Relaxed structures: Ag3CuAl3

In Ag3CuAl3, one Ag atom in 15 (next to 4 Ag, 5 Al and 4 Cu) was replaced by Li, Co or Pb. All runs used one cell of 35 atoms, in which the atoms and the lattice relaxed.

Ag3CuAl3 (I4mm), relaxed in r2SCAN:
{"group": "I4mm", "cell": {"a": 2.964, "c": 24.675}, "sites": [["Ag", "2a", 0, 0, 0.1358], ["Ag", "2a", 0, 0, 0.2844], ["Ag", "2a", 0, 0, 0.4353], ["Al", "2a", 0, 0, 0.0108], ["Al", "2a", 0, 0, 0.7086], ["Al", "2a", 0, 0, 0.8599], ["Cu", "2a", 0, 0, 0.5651]]}

Ag3CuAl3 (I4mm), relaxed in PBEsol:
{"group": "I4mm", "cell": {"a": 2.961, "c": 24.366}, "sites": [["Ag", "2a", 0, 0, 0.136], ["Ag", "2a", 0, 0, 0.2843], ["Ag", "2a", 0, 0, 0.4352], ["Al", "2a", 0, 0, 0.0106], ["Al", "2a", 0, 0, 0.7085], ["Al", "2a", 0, 0, 0.8598], ["Cu", "2a", 0, 0, 0.5656]]}

Ag3CuAl3 (I4mm), relaxed in r2SCAN+rVV10:
{"group": "I4mm", "cell": {"a": 2.956, "c": 24.518}, "sites": [["Ag", "2a", 0, 0, 0.1358], ["Ag", "2a", 0, 0, 0.2844], ["Ag", "2a", 0, 0, 0.4353], ["Al", "2a", 0, 0, 0.0107], ["Al", "2a", 0, 0, 0.7086], ["Al", "2a", 0, 0, 0.8599], ["Cu", "2a", 0, 0, 0.5653]]}

Ag3CuAl3 (I4mm), relaxed in HSE12:
{"group": "I4mm", "cell": {"a": 2.987, "c": 24.68}, "sites": [["Ag", "2a", 0, 0, 0.1361], ["Ag", "2a", 0, 0, 0.2846], ["Ag", "2a", 0, 0, 0.4351], ["Al", "2a", 0, 0, 0.0105], ["Al", "2a", 0, 0, 0.7089], ["Al", "2a", 0, 0, 0.8598], ["Cu", "2a", 0, 0, 0.5651]]}

Ag3CuAl3 (I4mm), relaxed in HSE06:
{"group": "I4mm", "cell": {"a": 2.987, "c": 24.761}, "sites": [["Ag", "2a", 0, 0, 0.1362], ["Ag", "2a", 0, 0, 0.2845], ["Ag", "2a", 0, 0, 0.4352], ["Al", "2a", 0, 0, 0.0105], ["Al", "2a", 0, 0, 0.7088], ["Al", "2a", 0, 0, 0.8598], ["Cu", "2a", 0, 0, 0.5651]]}

Li substituting for Ag (next to 4 Ag, 5 Al and 4 Cu) in Ag3CuAl3 (I4mm), 1 in 15, relaxed in r2SCAN:
{"group": "I4", "cell": {"a": 6.603, "c": 24.728}, "sites": [["Ag", "2a", 0, 0, 0.3646], ["Ag", "2a", 0, 0, 0.517], ["Ag", "8c", 0.0965, 0.3001, 0.0157], ["Ag", "8c", 0.1007, 0.3004, 0.8644], ["Ag", "8c", 0.1063, 0.3023, 0.1638], ["Al", "2a", 0, 0, 0.0917], ["Al", "2a", 0, 0, 0.7891], ["Al", "2a", 0, 0, 0.9397], ["Al", "8c", 0.1, 0.2971, 0.5921], ["Al", "8c", 0.1002, 0.2991, 0.4403], ["Al", "8c", 0.1005, 0.3001, 0.2885], ["Cu", "2a", 0, 0, 0.2336], ["Cu", "8c", 0.0994, 0.2978, 0.734], ["Li", "2a", 0, 0, 0.6694]]}

Li substituting for Ag (next to 4 Ag, 5 Al and 4 Cu) in Ag3CuAl3 (I4mm), 1 in 15, relaxed in PBEsol:
{"group": "I4", "cell": {"a": 6.598, "c": 24.416}, "sites": [["Ag", "2a", 0, 0, 0.3644], ["Ag", "2a", 0, 0, 0.5173], ["Ag", "8c", 0.0962, 0.3002, 0.0156], ["Ag", "8c", 0.1008, 0.3006, 0.8646], ["Ag", "8c", 0.1049, 0.3021, 0.1637], ["Al", "2a", 0, 0, 0.0916], ["Al", "2a", 0, 0, 0.7899], ["Al", "2a", 0, 0, 0.9399], ["Al", "8c", 0.1, 0.3007, 0.2886], ["Al", "8c", 0.1, 0.2985, 0.4404], ["Al", "8c", 0.1001, 0.2973, 0.5921], ["Cu", "2a", 0, 0, 0.2333], ["Cu", "8c", 0.0994, 0.2961, 0.7335], ["Li", "2a", 0, 0, 0.6692]]}

Li substituting for Ag (next to 4 Ag, 5 Al and 4 Cu) in Ag3CuAl3 (I4mm), 1 in 15, relaxed in r2SCAN+rVV10:
{"group": "I4", "cell": {"a": 6.587, "c": 24.571}, "sites": [["Ag", "2a", 0, 0, 0.3645], ["Ag", "2a", 0, 0, 0.517], ["Ag", "8c", 0.0966, 0.3002, 0.0157], ["Ag", "8c", 0.1007, 0.3005, 0.8644], ["Ag", "8c", 0.1058, 0.3022, 0.1639], ["Al", "2a", 0, 0, 0.0917], ["Al", "2a", 0, 0, 0.7894], ["Al", "2a", 0, 0, 0.9398], ["Al", "8c", 0.0999, 0.2971, 0.5922], ["Al", "8c", 0.1002, 0.299, 0.4403], ["Al", "8c", 0.1003, 0.3004, 0.2885], ["Cu", "2a", 0, 0, 0.2335], ["Cu", "8c", 0.0994, 0.2971, 0.7337], ["Li", "2a", 0, 0, 0.6693]]}

Li substituting for Ag (next to 4 Ag, 5 Al and 4 Cu) in Ag3CuAl3 (I4mm), 1 in 15, relaxed in HSE06:
{"group": "I4", "cell": {"a": 6.652, "c": 24.832}, "sites": [["Ag", "2a", 0, 0, 0.3646], ["Ag", "2a", 0, 0, 0.5166], ["Ag", "8c", 0.0962, 0.3002, 0.0157], ["Ag", "8c", 0.1007, 0.3005, 0.8646], ["Ag", "8c", 0.1044, 0.3022, 0.1634], ["Al", "2a", 0, 0, 0.0914], ["Al", "2a", 0, 0, 0.7897], ["Al", "2a", 0, 0, 0.94], ["Al", "8c", 0.0999, 0.2954, 0.592], ["Al", "8c", 0.1004, 0.2991, 0.4404], ["Al", "8c", 0.1004, 0.3005, 0.2887], ["Cu", "2a", 0, 0, 0.2337], ["Cu", "8c", 0.0995, 0.2965, 0.7339], ["Li", "2a", 0, 0, 0.6691]]}

Co substituting for Ag (next to 4 Ag, 5 Al and 4 Cu) in Ag3CuAl3 (I4mm), 1 in 15, relaxed in r2SCAN:
{"group": "I4", "cell": {"a": 6.692, "c": 23.806}, "sites": [["Ag", "2a", 0, 0, 0.3605], ["Ag", "2a", 0, 0, 0.5202], ["Ag", "8c", 0.0897, 0.3013, 0.0165], ["Ag", "8c", 0.0903, 0.298, 0.1661], ["Ag", "8c", 0.1013, 0.3056, 0.8667], ["Al", "2a", 0, 0, 0.092], ["Al", "2a", 0, 0, 0.7965], ["Al", "2a", 0, 0, 0.9395], ["Al", "8c", 0.0941, 0.312, 0.2858], ["Al", "8c", 0.0986, 0.2947, 0.5964], ["Al", "8c", 0.1001, 0.2906, 0.4419], ["Co", "2a", 0, 0, 0.6446], ["Cu", "2a", 0, 0, 0.2384], ["Cu", "8c", 0.0936, 0.2619, 0.7287]]}

Co substituting for Ag (next to 4 Ag, 5 Al and 4 Cu) in Ag3CuAl3 (I4mm), 1 in 15, relaxed in PBEsol:
{"group": "I4", "cell": {"a": 6.71, "c": 23.36}, "sites": [["Ag", "2a", 0, 0, 0.36], ["Ag", "2a", 0, 0, 0.5205], ["Ag", "8c", 0.0884, 0.2975, 0.1659], ["Ag", "8c", 0.0892, 0.3016, 0.0165], ["Ag", "8c", 0.1013, 0.3062, 0.867], ["Al", "2a", 0, 0, 0.0918], ["Al", "2a", 0, 0, 0.7973], ["Al", "2a", 0, 0, 0.9397], ["Al", "8c", 0.0943, 0.3126, 0.2859], ["Al", "8c", 0.0987, 0.2941, 0.5964], ["Al", "8c", 0.1001, 0.29, 0.4421], ["Co", "2a", 0, 0, 0.645], ["Cu", "2a", 0, 0, 0.2384], ["Cu", "8c", 0.0928, 0.2599, 0.7279]]}

Co substituting for Ag (next to 4 Ag, 5 Al and 4 Cu) in Ag3CuAl3 (I4mm), 1 in 15, relaxed in r2SCAN+rVV10:
{"group": "I4", "cell": {"a": 6.678, "c": 23.646}, "sites": [["Ag", "2a", 0, 0, 0.3606], ["Ag", "2a", 0, 0, 0.5201], ["Ag", "8c", 0.0902, 0.2981, 0.166], ["Ag", "8c", 0.0903, 0.3014, 0.0166], ["Ag", "8c", 0.1015, 0.3053, 0.8666], ["Al", "2a", 0, 0, 0.092], ["Al", "2a", 0, 0, 0.7963], ["Al", "2a", 0, 0, 0.9396], ["Al", "8c", 0.0941, 0.3116, 0.2859], ["Al", "8c", 0.0986, 0.2942, 0.5963], ["Al", "8c", 0.1, 0.2912, 0.4419], ["Co", "2a", 0, 0, 0.6453], ["Cu", "2a", 0, 0, 0.238], ["Cu", "8c", 0.0937, 0.2626, 0.7286]]}

Co substituting for Ag (next to 4 Ag, 5 Al and 4 Cu) in Ag3CuAl3 (I4mm), 1 in 15, relaxed in HSE06:
{"group": "I4", "cell": {"a": 6.743, "c": 23.88}, "sites": [["Ag", "2a", 0, 0, 0.3599], ["Ag", "2a", 0, 0, 0.5201], ["Ag", "8c", 0.0869, 0.3015, 0.0163], ["Ag", "8c", 0.0885, 0.2968, 0.1659], ["Ag", "8c", 0.1003, 0.306, 0.8674], ["Al", "2a", 0, 0, 0.0916], ["Al", "2a", 0, 0, 0.7968], ["Al", "2a", 0, 0, 0.9396], ["Al", "8c", 0.0951, 0.3134, 0.2861], ["Al", "8c", 0.0977, 0.2934, 0.5969], ["Al", "8c", 0.1002, 0.288, 0.4422], ["Co", "2a", 0, 0, 0.6416], ["Cu", "2a", 0, 0, 0.2396], ["Cu", "8c", 0.0931, 0.261, 0.7279]]}

Pb substituting for Ag (next to 4 Ag, 5 Al and 4 Cu) in Ag3CuAl3 (I4mm), 1 in 15, relaxed in r2SCAN:
{"group": "I4", "cell": {"a": 6.441, "c": 27.032}, "sites": [["Ag", "2a", 0, 0, 0.7676], ["Ag", "2a", 0, 0, 0.9164], ["Ag", "8c", 0.0837, 0.2978, 0.5621], ["Ag", "8c", 0.0991, 0.3, 0.2666], ["Ag", "8c", 0.1004, 0.2994, 0.4126], ["Al", "2a", 0, 0, 0.1915], ["Al", "2a", 0, 0, 0.3396], ["Al", "2a", 0, 0, 0.4883], ["Al", "8c", 0.0994, 0.2991, 0.84], ["Al", "8c", 0.1032, 0.3059, 0.9862], ["Al", "8c", 0.1045, 0.2964, 0.6931], ["Cu", "2a", 0, 0, 0.6352], ["Cu", "8c", 0.1021, 0.3145, 0.1375], ["Pb", "2a", 0, 0, 0.0691]]}

Pb substituting for Ag (next to 4 Ag, 5 Al and 4 Cu) in Ag3CuAl3 (I4mm), 1 in 15, relaxed in PBEsol:
{"group": "I4", "cell": {"a": 6.459, "c": 26.451}, "sites": [["Ag", "2a", 0, 0, 0.368], ["Ag", "2a", 0, 0, 0.5167], ["Ag", "8c", 0.0848, 0.298, 0.1621], ["Ag", "8c", 0.0988, 0.3001, 0.8665], ["Ag", "8c", 0.1006, 0.2992, 0.0125], ["Al", "2a", 0, 0, 0.0884], ["Al", "2a", 0, 0, 0.7915], ["Al", "2a", 0, 0, 0.9395], ["Al", "8c", 0.0994, 0.2992, 0.4401], ["Al", "8c", 0.1037, 0.3064, 0.5862], ["Al", "8c", 0.105, 0.2955, 0.2933], ["Cu", "2a", 0, 0, 0.2346], ["Cu", "8c", 0.1022, 0.3164, 0.7372], ["Pb", "2a", 0, 0, 0.6697]]}

Pb substituting for Ag (next to 4 Ag, 5 Al and 4 Cu) in Ag3CuAl3 (I4mm), 1 in 15, relaxed in r2SCAN+rVV10:
{"group": "I4", "cell": {"a": 6.421, "c": 26.863}, "sites": [["Ag", "2a", 0, 0, 0.3675], ["Ag", "2a", 0, 0, 0.5162], ["Ag", "8c", 0.0846, 0.2979, 0.1623], ["Ag", "8c", 0.099, 0.3, 0.8666], ["Ag", "8c", 0.1005, 0.2994, 0.0127], ["Al", "2a", 0, 0, 0.0885], ["Al", "2a", 0, 0, 0.7917], ["Al", "2a", 0, 0, 0.9396], ["Al", "8c", 0.0994, 0.2991, 0.44], ["Al", "8c", 0.1032, 0.3058, 0.5863], ["Al", "8c", 0.1043, 0.2966, 0.2931], ["Cu", "2a", 0, 0, 0.235], ["Cu", "8c", 0.1022, 0.3141, 0.7372], ["Pb", "2a", 0, 0, 0.669]]}

Pb substituting for Ag (next to 4 Ag, 5 Al and 4 Cu) in Ag3CuAl3 (I4mm), 1 in 15, relaxed in HSE12:
{"group": "I4", "cell": {"a": 6.474, "c": 27.32}, "sites": [["Ag", "2a", 0, 0, 0.3672], ["Ag", "2a", 0, 0, 0.5162], ["Ag", "8c", 0.0861, 0.298, 0.1621], ["Ag", "8c", 0.099, 0.3001, 0.8665], ["Ag", "8c", 0.1012, 0.2992, 0.0125], ["Al", "2a", 0, 0, 0.0887], ["Al", "2a", 0, 0, 0.7923], ["Al", "2a", 0, 0, 0.9395], ["Al", "8c", 0.0991, 0.2987, 0.4397], ["Al", "8c", 0.1028, 0.3058, 0.5864], ["Al", "8c", 0.104, 0.297, 0.2934], ["Cu", "2a", 0, 0, 0.2352], ["Cu", "8c", 0.1022, 0.3128, 0.7374], ["Pb", "2a", 0, 0, 0.6688]]}

Pb substituting for Ag (next to 4 Ag, 5 Al and 4 Cu) in Ag3CuAl3 (I4mm), 1 in 15, relaxed in HSE06:
{"group": "I4", "cell": {"a": 6.478, "c": 27.324}, "sites": [["Ag", "2a", 0, 0, 0.7674], ["Ag", "2a", 0, 0, 0.9165], ["Ag", "8c", 0.0854, 0.298, 0.562], ["Ag", "8c", 0.099, 0.3, 0.2665], ["Ag", "8c", 0.101, 0.2993, 0.4125], ["Al", "2a", 0, 0, 0.192], ["Al", "2a", 0, 0, 0.3395], ["Al", "2a", 0, 0, 0.4886], ["Al", "8c", 0.0992, 0.2987, 0.8398], ["Al", "8c", 0.103, 0.3058, 0.9863], ["Al", "8c", 0.1042, 0.2966, 0.6934], ["Cu", "2a", 0, 0, 0.6352], ["Cu", "8c", 0.1023, 0.3137, 0.1374], ["Pb", "2a", 0, 0, 0.069]]}
